Relaxed structures: Ba3Ti2SnO9

Hydrostatic pressure was applied to Ba3Ti2SnO9. The atoms and the lattice relaxed at each pressure.

Ba3Ti2SnO9 (P4/mmm), unstable to distortion according to a learned potential, relaxed in PBE (GPAW):
{"group": "P4/mmm", "cell": {"a": 4.084, "c": 12.209}, "sites": [["Ba", "1c", 0.5, 0.5, 0], ["Ba", "2h", 0.5, 0.5, 0.3265], ["O", "1a", 0, 0, 0], ["O", "2e", 0, 0.5, 0.5], ["O", "2g", 0, 0, 0.3256], ["O", "4i", 0, 0.5, 0.1634], ["Sn", "1b", 0, 0, 0.5], ["Ti", "2g", 0, 0, 0.1636]]}

Ba3Ti2SnO9 (P4/mmm), at 4 GPa, relaxed in PBE (GPAW):
{"group": "P4/mmm", "cell": {"a": 4.05, "c": 12.11}, "sites": [["Ba", "1c", 0.5, 0.5, 0], ["Ba", "2h", 0.5, 0.5, 0.3268], ["O", "1a", 0, 0, 0], ["O", "2e", 0, 0.5, 0.5], ["O", "2g", 0, 0, 0.3259], ["O", "4i", 0, 0.5, 0.1635], ["Sn", "1b", 0, 0, 0.5], ["Ti", "2g", 0, 0, 0.1637]]}

Ba3Ti2SnO9 (P4/mmm), at 8 GPa, relaxed in PBE (GPAW):
{"group": "P4/mmm", "cell": {"a": 4.02, "c": 12.023}, "sites": [["Ba", "1c", 0.5, 0.5, 0], ["Ba", "2h", 0.5, 0.5, 0.3271], ["O", "1a", 0, 0, 0], ["O", "2e", 0, 0.5, 0.5], ["O", "2g", 0, 0, 0.3261], ["O", "4i", 0, 0.5, 0.1636], ["Sn", "1b", 0, 0, 0.5], ["Ti", "2g", 0, 0, 0.1638]]}

Ba3Ti2SnO9 (P4/mmm), at 12 GPa, relaxed in PBE (GPAW):
{"group": "P4/mmm", "cell": {"a": 3.993, "c": 11.944}, "sites": [["Ba", "1c", 0.5, 0.5, 0], ["Ba", "2h", 0.5, 0.5, 0.3273], ["O", "1a", 0, 0, 0], ["O", "2e", 0, 0.5, 0.5], ["O", "2g", 0, 0, 0.3262], ["O", "4i", 0, 0.5, 0.1637], ["Sn", "1b", 0, 0, 0.5], ["Ti", "2g", 0, 0, 0.1639]]}
